Relaxed structures: InSb

In InSb, a fraction x of the Sb atoms was replaced by Bi. Every composition used one cell of 8 atoms with 4 of these sites, and the atoms and the lattice relaxed.

InSb (F-43m), relaxed in GAM (VASP):
{"group": "F-43m", "cell": {"a": 6.755}, "sites": [["In", "4a", 0, 0, 0], ["Sb", "4d", 0.25, 0.25, 0.75]]}

In4BiSb3 (P-43m), relaxed in r2SCAN (VASP):
{"group": "P-43m", "cell": {"a": 6.607}, "sites": [["Bi", "1b", 0.5, 0.5, 0.5], ["In", "4e", 0.2467, 0.2467, 0.7533], ["Sb", "3d", 0, 0, 0.5]]}

In4BiSb3 (P-43m), relaxed in PBEsol (VASP):
{"group": "P-43m", "cell": {"a": 6.57}, "sites": [["Bi", "1b", 0.5, 0.5, 0.5], ["In", "4e", 0.2466, 0.2466, 0.7534], ["Sb", "3d", 0, 0, 0.5]]}

In4BiSb3 (P-43m), relaxed in GAM (VASP):
{"group": "P-43m", "cell": {"a": 6.829}, "sites": [["Bi", "1b", 0.5, 0.5, 0.5], ["In", "4e", 0.2459, 0.2459, 0.7541], ["Sb", "3d", 0, 0, 0.5]]}

In2BiSb (P-4m2), relaxed in r2SCAN (VASP):
{"group": "P-4m2", "cell": {"a": 4.703, "c": 6.668}, "sites": [["Bi", "1b", 0.5, 0.5, 0], ["In", "2g", 0, 0.5, 0.2566], ["Sb", "1d", 0, 0, 0.5]]}

In2BiSb (P-4m2), relaxed in PBEsol (VASP):
{"group": "P-4m2", "cell": {"a": 4.677, "c": 6.633}, "sites": [["Bi", "1b", 0.5, 0.5, 0], ["In", "2g", 0, 0.5, 0.2569], ["Sb", "1d", 0, 0, 0.5]]}

In2BiSb (P-4m2), relaxed in GAM (VASP):
{"group": "P-4m2", "cell": {"a": 4.874, "c": 6.925}, "sites": [["Bi", "1b", 0.5, 0.5, 0], ["In", "2g", 0, 0.5, 0.2586], ["Sb", "1d", 0, 0, 0.5]]}

In4Bi3Sb (P-43m), relaxed in r2SCAN (VASP):
{"group": "P-43m", "cell": {"a": 6.707}, "sites": [["Bi", "3c", 0, 0.5, 0.5], ["In", "4e", 0.2466, 0.2466, 0.2466], ["Sb", "1a", 0, 0, 0]]}

In4Bi3Sb (P-43m), relaxed in PBEsol (VASP):
{"group": "P-43m", "cell": {"a": 6.671}, "sites": [["Bi", "3c", 0, 0.5, 0.5], ["In", "4e", 0.2464, 0.2464, 0.2464], ["Sb", "1a", 0, 0, 0]]}

In4Bi3Sb (P-43m), relaxed in GAM (VASP):
{"group": "P-43m", "cell": {"a": 6.979}, "sites": [["Bi", "3c", 0, 0.5, 0.5], ["In", "4e", 0.2455, 0.2455, 0.2455], ["Sb", "1a", 0, 0, 0]]}

InBi (F-43m), relaxed in r2SCAN (VASP):
{"group": "F-43m", "cell": {"a": 6.758}, "sites": [["Bi", "4d", 0.25, 0.25, 0.75], ["In", "4a", 0, 0, 0]]}

InBi (F-43m), relaxed in GAM (VASP):
{"group": "F-43m", "cell": {"a": 7.055}, "sites": [["Bi", "4d", 0.25, 0.25, 0.75], ["In", "4a", 0, 0, 0]]}
